Relaxed structures: NbW2MoS8

One point defect at a time was put into NbW2MoS8: S-on-W antisite; W interstitial. The perfect cell has 36 atoms. Its lattice was held, and the atoms relaxed.

NbW2MoS8 (P-6m2), relaxed in r2SCAN+rVV10:
{"group": "P-6m2", "cell": {"a": 3.212, "c": 24.758}, "sites": [["Mo", "1c", "1/3", "2/3", 0], ["Nb", "1d", "1/3", "2/3", 0.5], ["S", "2h", "1/3", "2/3", 0.1873], ["S", "2h", "1/3", "2/3", 0.3123], ["S", "2i", "2/3", "1/3", 0.0623], ["S", "2i", "2/3", "1/3", 0.4356], ["W", "2i", "2/3", "1/3", 0.2498]]}

NbW2MoS8 (P-6m2), relaxed in rVV10:
{"group": "P-6m2", "cell": {"a": 3.253, "c": 24.766}, "sites": [["Mo", "1c", "1/3", "2/3", 0], ["Nb", "1d", "1/3", "2/3", 0.5], ["S", "2h", "1/3", "2/3", 0.1862], ["S", "2h", "1/3", "2/3", 0.313], ["S", "2i", "2/3", "1/3", 0.0631], ["S", "2i", "2/3", "1/3", 0.4348], ["W", "2i", "2/3", "1/3", 0.2496]]}

A neutral S-on-W antisite in NbW2MoS8 (P-6m2), 36-atom cell, relaxed in r2SCAN+rVV10:
{"group": "P31m", "cell": {"a": 5.563, "c": 24.758}, "sites": [["Mo", "3c", 0, 0.3334, 0.9997], ["Nb", "3c", 0, 0.3333, 0.4999], ["S", "1a", 0, 0, 0.0621], ["S", "1a", 0, 0, 0.4357], ["S", "1a", 0, 0, 0.5648], ["S", "1a", 0, 0, 0.7198], ["S", "1a", 0, 0, 0.9376], ["S", "2b", "1/3", "2/3", 0.0621], ["S", "2b", "1/3", "2/3", 0.4356], ["S", "2b", "1/3", "2/3", 0.5643], ["S", "2b", "1/3", "2/3", 0.9374], ["S", "3c", 0, 0.3333, 0.3122], ["S", "3c", 0, 0.3333, 0.1872], ["S", "3c", 0, 0.3443, 0.8171], ["S", "3c", 0, 0.3551, 0.6889], ["W", "1a", 0, 0, 0.2497], ["W", "2b", "1/3", "2/3", 0.2497], ["W", "2b", "1/3", "2/3", 0.7585]]}

A neutral S-on-W antisite in NbW2MoS8 (P-6m2), 36-atom cell, relaxed in rVV10:
{"group": "P31m", "cell": {"a": 5.635, "c": 24.766}, "sites": [["Mo", "3c", 0, 0.3334, 0.0005], ["Nb", "3c", 0, 0.3333, 0.4994], ["S", "1a", 0, 0, 0.0636], ["S", "1a", 0, 0, 0.4344], ["S", "1a", 0, 0, 0.565], ["S", "1a", 0, 0, 0.7174], ["S", "1a", 0, 0, 0.9375], ["S", "2b", "1/3", "2/3", 0.0636], ["S", "2b", "1/3", "2/3", 0.4343], ["S", "2b", "1/3", "2/3", 0.5646], ["S", "2b", "1/3", "2/3", 0.9373], ["S", "3c", 0, 0.3333, 0.3129], ["S", "3c", 0, 0.3333, 0.1861], ["S", "3c", 0, 0.343, 0.8183], ["S", "3c", 0, 0.3617, 0.688], ["W", "1a", 0, 0, 0.2494], ["W", "2b", "1/3", "2/3", 0.2495], ["W", "2b", "1/3", "2/3", 0.7592]]}

A neutral W interstitial in NbW2MoS8 (P-6m2), 36-atom cell, relaxed in r2SCAN+rVV10 (doubtful: the cells may differ in a second way, such as a distortion that only some of them made, so their differences needn't come from the stated change):
37
Lattice="0 5.5625 0 -4.8173 -2.7813 0 0 0 24.7584" pbc="T T T"
Mo -1.215 4.41 0.039
S -2.852 -0.208 1.594
S -1.214 2.518 1.596
S -4.393 2.574 1.596
W -1.214 4.41 3.052
S -4.396 0.684 4.562
S -1.215 0.737 4.562
S -2.851 3.465 4.562
W -4.426 -1.153 6.147
W -2.82 1.628 6.147
W -1.215 4.41 6.12
S -4.439 0.709 7.691
S -1.214 0.686 7.691
S -2.807 3.49 7.691
S -4.428 -1.152 10.698
S -2.822 1.629 10.698
S -1.216 4.411 10.702
Nb -4.428 0.702 12.299
Nb -1.216 0.702 12.299
Nb -2.822 3.483 12.299
S -4.428 -1.152 13.891
S -2.822 1.629 13.891
S -1.216 4.411 13.891
S -4.428 0.702 16.974
S -1.216 0.701 16.974
S -2.821 3.483 16.974
W -4.427 -1.152 18.524
W -2.821 1.629 18.524
W -1.216 4.41 18.525
S -4.426 0.701 20.072
S -1.216 0.703 20.072
S -2.822 3.482 20.072
S -2.801 -0.237 23.228
S -4.445 2.544 23.229
S -1.214 2.577 23.229
Mo -4.426 -1.153 24.755
Mo -2.82 1.628 24.755

A neutral W interstitial in NbW2MoS8 (P-6m2), 36-atom cell, relaxed in rVV10 (doubtful: the cells may differ in a second way, such as a distortion that only some of them made, so their differences needn't come from the stated change):
37
Lattice="0 5.6345 0 -4.8796 -2.8173 0 0 0 24.7655" pbc="T T T"
S -2.893 -0.208 1.564
S -1.231 2.547 1.564
S -4.448 2.61 1.564
W -1.23 4.467 3.031
S -4.449 0.691 4.565
S -1.23 0.75 4.565
S -2.891 3.508 4.565
W -1.23 4.467 6.15
W -4.483 -1.168 6.181
W -2.857 1.649 6.181
S -4.497 0.718 7.745
S -1.23 0.694 7.745
S -2.843 3.536 7.745
S -4.484 -1.168 10.708
S -2.857 1.65 10.708
S -1.231 4.467 10.711
Nb -4.484 0.711 12.329
Nb -1.231 0.711 12.329
Nb -2.857 3.528 12.329
S -4.484 -1.168 13.939
S -2.857 1.65 13.939
S -1.231 4.467 13.94
S -4.486 0.712 16.964
S -1.232 0.711 16.964
S -2.858 3.529 16.964
W -4.485 -1.167 18.537
W -2.859 1.65 18.537
W -1.232 4.468 18.539
S -4.484 0.71 20.107
S -1.232 0.713 20.107
S -2.86 3.528 20.107
S -2.837 -0.24 23.155
S -4.504 2.577 23.155
S -1.231 2.612 23.155
Mo -4.484 -1.168 24.696
Mo -2.857 1.65 24.696
Mo -1.231 4.467 24.745
